Relaxed structures: GaP

Biaxial strain was applied to GaP in the (001) plane. Positive strain is tensile. The atoms and the rest of the lattice relaxed, so that the only stress is the imposed one.

GaP (F-43m), -1% biaxial strain in the (001) plane, relaxed in PBE (VASP):
{"group": "I-4m2", "cell": {"a": 3.853, "c": 5.55}, "sites": [["Ga", "2a", 0, 0, 0], ["P", "2d", 0, 0.5, 0.75]]}

GaP (F-43m), -2% biaxial strain in the (001) plane, relaxed in PBE (VASP):
{"group": "I-4m2", "cell": {"a": 3.814, "c": 5.595}, "sites": [["Ga", "2a", 0, 0, 0], ["P", "2d", 0, 0.5, 0.75]]}

GaP (F-43m), -3% biaxial strain in the (001) plane, relaxed in PBE (VASP):
{"group": "I-4m2", "cell": {"a": 3.775, "c": 5.641}, "sites": [["Ga", "2a", 0, 0, 0], ["P", "2d", 0, 0.5, 0.75]]}

GaP (F-43m), -3% biaxial strain in the (001) plane, other dimensions held, relaxed in PBE (VASP):
{"group": "I-4m2", "cell": {"a": 3.775, "c": 5.504}, "sites": [["Ga", "2a", 0, 0, 0], ["P", "2d", 0, 0.5, 0.75]]}
